Relaxed structures: VMoIr10

In VMoIr10, every Mo atom was replaced by Cr, Ta or W. Each began in the structure of VMoIr10, and the atoms and the lattice relaxed within its symmetry.

VMoIr10 (Imm2), relaxed in SG4 (VASP):
{"group": "Imm2", "cell": {"a": 8.187, "b": 8.68, "c": 4.728}, "sites": [["Ir", "4c", 0.1657, 0, 0.5011], ["Ir", "4c", 0.1678, 0.5, 0.4989], ["Ir", "4d", 0, 0.2488, 0.665], ["Ir", "8e", 0.1675, 0.2486, 0.1676], ["Mo", "2b", 0, 0.5, 0.0002], ["V", "2a", 0, 0, 0.9996]]}

VCrIr10 (Imm2), relaxed in PBEsol (VASP):
{"group": "Imm2", "cell": {"a": 8.139, "b": 8.614, "c": 4.7}, "sites": [["Cr", "2b", 0, 0.5, 0.9997], ["Ir", "4c", 0.1664, 0.5, 0.5006], ["Ir", "4c", 0.1672, 0, 0.4993], ["Ir", "4d", 0, 0.2501, 0.6692], ["Ir", "8e", 0.1653, 0.2509, 0.1655], ["V", "2a", 0, 0, 0.0001]]}

VCrIr10 (Imm2), relaxed in SG4 (VASP):
{"group": "Imm2", "cell": {"a": 8.133, "b": 8.612, "c": 4.696}, "sites": [["Cr", "2b", 0, 0.5, 0.9997], ["Ir", "4c", 0.1664, 0.5, 0.5006], ["Ir", "4c", 0.1672, 0, 0.4993], ["Ir", "4d", 0, 0.2501, 0.6691], ["Ir", "8e", 0.1654, 0.2509, 0.1655], ["V", "2a", 0, 0, 0.0001]]}

TaVIr10 (Imm2), relaxed in PBEsol (VASP):
{"group": "Imm2", "cell": {"a": 8.226, "b": 8.717, "c": 4.752}, "sites": [["Ir", "4c", 0.1644, 0, 0.502], ["Ir", "4c", 0.1694, 0.5, 0.4982], ["Ir", "4d", 0, 0.2483, 0.6615], ["Ir", "8e", 0.1692, 0.2472, 0.1693], ["Ta", "2b", 0, 0.5, 0.0002], ["V", "2a", 0, 0, 0.9993]]}

TaVIr10 (Imm2), relaxed in SG4 (VASP):
{"group": "Imm2", "cell": {"a": 8.221, "b": 8.714, "c": 4.749}, "sites": [["Ir", "4c", 0.1644, 0, 0.5019], ["Ir", "4c", 0.1694, 0.5, 0.4983], ["Ir", "4d", 0, 0.2483, 0.6613], ["Ir", "8e", 0.1693, 0.2473, 0.1694], ["Ta", "2b", 0, 0.5, 0.0002], ["V", "2a", 0, 0, 0.9994]]}

VWIr10 (Imm2), relaxed in PBEsol (VASP):
{"group": "Imm2", "cell": {"a": 8.2, "b": 8.693, "c": 4.736}, "sites": [["Ir", "4c", 0.1656, 0, 0.5007], ["Ir", "4c", 0.1679, 0.5, 0.4993], ["Ir", "4d", 0, 0.2486, 0.6647], ["Ir", "8e", 0.1677, 0.2488, 0.1677], ["V", "2a", 0, 0, 0.9997], ["W", "2b", 0, 0.5, 0]]}

VWIr10 (Imm2), relaxed in SG4 (VASP):
{"group": "Imm2", "cell": {"a": 8.194, "b": 8.69, "c": 4.732}, "sites": [["Ir", "4c", 0.1656, 0, 0.5007], ["Ir", "4c", 0.1678, 0.5, 0.4993], ["Ir", "4d", 0, 0.2486, 0.6645], ["Ir", "8e", 0.1678, 0.2488, 0.1678], ["V", "2a", 0, 0, 0.9998], ["W", "2b", 0, 0.5, 0]]}
